Computed properties of Cs2ZnMgI2Br4 (I4/mmm)

Cs2ZnMgI2Br4 was derived from Cs2CaMgBr6 (Fm-3m) by replacing 33.3% of the Br by I in an ordered pattern, then replacing Ca by Zn.

The geometry is from r2SCAN (our DFT code, 500 eV cutoff) under symmetry constraints. Single-point runs followed with the hybrid HSE06 (VASP). Values from PBEsol (our DFT code) follow a separate relaxation.

Computing times, on virtual CPUs of a shared Intel Xeon server
Method | k-points | One run
r2SCAN (our DFT code) | 4×4×4 | 2.6 min on 1 CPU
PBEsol (our DFT code) | 4×4×4 | 84 s on 1 CPU
r2SCAN+SOC (our DFT code) | 4×4×4 | 3 min on 2 CPUs
DD-r2SCANH (VASP) | 2×2×2 | not given
HSE06 (VASP) | 2×2×2 | not given
One run is the wall time to compute the 10-atom cell from scratch, at fixed geometry with those k-points, plus any analysis of its bands, orbitals and charges, which differs between methods. One run of DD-r2SCANH (VASP) leaves out the run for its permittivity. Semilocal runs correct the energies, forces and stresses of HSE06 (VASP) for a coarse k-mesh, and a single run's time leaves them out.

A machine-learned potential finds that this structure, once disturbed, distorts and gains at least 76 meV per atom. Spin-orbit coupling is left out of the properties listed below, though the crystal holds I. The formation energy's elemental references include the Br2 molecule and the I2 molecule. The HSE06 k-mesh is coarse, which can put its gap about 0.05 eV off.

data_Cs2ZnMgI2Br4
_symmetry_space_group_name_H-M 'I4/mmm'
_symmetry_Int_Tables_number 139
_cell_length_a 7.758
_cell_length_b 7.758
_cell_length_c 11.43
_cell_angle_alpha 90
_cell_angle_beta 90
_cell_angle_gamma 90
loop_
_atom_site_label
_atom_site_fract_x
_atom_site_fract_y
_atom_site_fract_z
Mg1 0 0 0.5
Zn1 0 0 0
I1 0 0 0.2285
Br1 0.2598 0.2598 0
Cs1 0 0.5 0.25

At 0 K, r2SCAN finds it unstable, with imaginary vibration at the zone centre (down to 63i cm⁻¹).

Property | Method and value
Band gap (eV) | r2SCAN gives 1.84, HSE06 gives 2.33, PBEsol gives 0.94
Formation energy (eV/atom) | r2SCAN gives −1.597, PBEsol gives −1.430
Volume per atom (Å³) | r2SCAN gives 34.40, PBEsol gives 32.56
Harmonic-mean electron mass (m_e) | r2SCAN gives 0.310, HSE06 gives 0.292, PBEsol gives 0.208

In r2SCAN the gap is direct; the valence edge is mainly I p and Br p. The hybrid DD-r2SCANH in the program VASP disagrees on the band gap, giving 3.52 eV.